Relaxed structures: LaPt2B

Biaxial strain was applied to LaPt2B in the (0001) plane. Positive strain is tensile. The atoms and the rest of the lattice relaxed, so that the only stress is the imposed one.

LaPt2B (P6222), relaxed in PBE (VASP):
{"group": "P6_222", "cell": {"a": 5.564, "c": 8.015}, "sites": [["B", "3d", 0, 0.5, "1/6"], ["La", "3c", 0, 0.5, "2/3"], ["Pt", "6i", 0.1545, 0.3089, 0]]}

LaPt2B (P6222), +1.5% biaxial strain in the (0001) plane, relaxed in PBE (VASP):
{"group": "P6_222", "cell": {"a": 5.647, "c": 7.846}, "sites": [["B", "3d", 0, 0.5, "1/6"], ["La", "3c", 0, 0.5, "2/3"], ["Pt", "6i", 0.1532, 0.3063, 0]]}

LaPt2B (P6222), +3% biaxial strain in the (0001) plane, relaxed in PBE (VASP):
{"group": "P6_222", "cell": {"a": 5.73, "c": 7.675}, "sites": [["B", "3d", 0, 0.5, "1/6"], ["La", "3c", 0, 0.5, "2/3"], ["Pt", "6i", 0.1519, 0.3038, 0]]}

LaPt2B (P6222), +4.5% biaxial strain in the (0001) plane, relaxed in PBE (VASP):
{"group": "P6_222", "cell": {"a": 5.814, "c": 7.514}, "sites": [["B", "3d", 0, 0.5, "1/6"], ["La", "3c", 0, 0.5, "2/3"], ["Pt", "6i", 0.1511, 0.3021, 0]]}

LaPt2B (P6222), +4.5% biaxial strain in the (0001) plane, other dimensions held, relaxed in PBE (VASP):
{"group": "P6_222", "cell": {"a": 5.814, "c": 8.015}, "sites": [["B", "3d", 0, 0.5, "1/6"], ["La", "3c", 0, 0.5, "2/3"], ["Pt", "6i", 0.1615, 0.323, 0]]}
